Computed properties of FeIr2Al4 (P42/mmc)

This crystal was derived from FeCo2Al4 (I4/mmm) by replacing Co by Ir, then rearranging the Fe and Ir atoms into a pattern of space group P42/mmc.

How was it computed?
Structure relaxed by r2SCAN in the program VASP. Also run on that structure: the hybrid HSE06 (VASP). Relaxed separately: PBEsol (VASP) and the machine-learned potential MACE-MPA-0.

Computing times, on virtual CPUs of a shared Intel Xeon server
Method | k-points | One run
r2SCAN (VASP) | 5×5×5 | not given
r2SCAN (GPAW) | 5×5×5 | 71 s on 6 CPUs
PBEsol (VASP) | 5×5×5 | not given
SCAN (VASP) | 5×5×5 | not given
HSE06 (VASP) | 6×6×6 | not given
MACE-MPA-0 | n/a | under 1 s on 1 CPU
PBEsol+DMFT (w2dynamics) | 6×6×6 | not given
One run is the wall time to compute the 14-atom cell from scratch, at fixed geometry with those k-points, plus any analysis of its bands, orbitals and charges, which differs between methods. HSE06 (VASP) takes its exact exchange from every second k-point along each axis. DMFT's k-points and times are for primitive cells, which can have fewer atoms, and one run covers its bands and all the iterations of its loop.

The properties listed below are for a state with no moment on Fe. HSE06 tends to make a metal's bands too wide and its moments too large, so a GGA is often nearer to measurement. The density of states is a broadened average over interpolated bands, and can be 20% or more from the value at the Fermi level itself. The k-mesh alone can make changes of about 3% in the density of states, so its trend here is hardly resolved.

What does the calculation predict?
Method | Formation energy (eV/atom) | Volume per atom (Å³) | Bulk modulus (GPa) | Density of states within 0.4 eV of E_F (states/eV per atom)
r2SCAN | −0.660 | 14.22 | n/a | 0.28
HSE06 | n/a | n/a | n/a | 0.17
PBEsol | −0.642 | 14.19 | n/a | 0.36
MACE-MPA-0 | −0.672 | 14.46 | 184 | n/a

It has no band gap in r2SCAN, and the states at the Fermi level are mainly Fe d and Ir d. It has none in HSE06 either. Dynamical mean-field theory (PBEsol+DMFT in w2dynamics; U = 6.6 eV and J = 0.82 eV on Fe d) describes the paramagnet at 600 K. Such results depend on U and J. The paramagnet is a Fermi liquid. It has a mass enhancement of 1.2 and no large unscreened d moment.

What is known of its stability?
At 0 K, MACE-MPA-0 finds no imaginary vibration at the zone centre. In r2SCAN another ordering, of space group P4/mmm, lies 10 meV/atom lower.

Where are the atoms?
The crystal is tetragonal, P42/mmc (No. 131), with a = 5.849 Å, c = 5.819 Å. Its sites are Al 8n (0.240, 0.240, 1/4); Fe 2a (0, 0, 0); Ir 2b (1/2, 1/2, 0), 2d (1/2, 0, 0).